Relaxed structures: Fe3AlN4

Biaxial strain was applied to Fe3AlN4 in the (0001) plane. Positive strain is tensile. Indices refer to the conventional cell of the ordered crystal (R3m). On the cubic axes of the simpler crystal in which Al and Fe aren't told apart, (0001) is of the type {111}. The atoms and the rest of the lattice relaxed, so that the only stress is the imposed one.

Fe3AlN4 (R3m), -1.2% biaxial strain in the (0001) plane, spin-polarized, relaxed in PBEsol (VASP):
{"group": "R3m", "cell": {"a": 2.973, "c": 29.615}, "sites": [["Al", "3a", 0, 0, 0.7479], ["Fe", "3a", 0, 0, 0.2513], ["Fe", "3a", 0, 0, 0.5042], ["Fe", "3a", 0, 0, 0.9957], ["N", "3a", 0, 0, 0.0608], ["N", "3a", 0, 0, 0.3133], ["N", "3a", 0, 0, 0.5641], ["N", "3a", 0, 0, 0.8126]]}

Fe3AlN4 (R3m), +1.2% biaxial strain in the (0001) plane, spin-polarized, relaxed in PBEsol (VASP):
{"group": "R3m", "cell": {"a": 3.045, "c": 28.794}, "sites": [["Al", "3a", 0, 0, 0.2529], ["Fe", "3a", 0, 0, 0.0061], ["Fe", "3a", 0, 0, 0.4969], ["Fe", "3a", 0, 0, 0.7498], ["N", "3a", 0, 0, 0.1851], ["N", "3a", 0, 0, 0.4347], ["N", "3a", 0, 0, 0.686], ["N", "3a", 0, 0, 0.9385]]}

Fe3AlN4 (R3m), +2.4% biaxial strain in the (0001) plane, spin-polarized, relaxed in PBEsol (VASP):
{"group": "R3m", "cell": {"a": 3.081, "c": 28.491}, "sites": [["Al", "3a", 0, 0, 0.2532], ["Fe", "3a", 0, 0, 0.0066], ["Fe", "3a", 0, 0, 0.4971], ["Fe", "3a", 0, 0, 0.7501], ["N", "3a", 0, 0, 0.1845], ["N", "3a", 0, 0, 0.4343], ["N", "3a", 0, 0, 0.6858], ["N", "3a", 0, 0, 0.9383]]}

Fe3AlN4 (R3m), +2.4% biaxial strain in the (0001) plane, other dimensions held, spin-polarized, relaxed in PBEsol (VASP):
{"group": "R3m", "cell": {"a": 3.081, "c": 29.166}, "sites": [["Al", "3a", 0, 0, 0.2529], ["Fe", "3a", 0, 0, 0.0061], ["Fe", "3a", 0, 0, 0.4967], ["Fe", "3a", 0, 0, 0.7498], ["N", "3a", 0, 0, 0.1848], ["N", "3a", 0, 0, 0.4348], ["N", "3a", 0, 0, 0.6863], ["N", "3a", 0, 0, 0.9385]]}
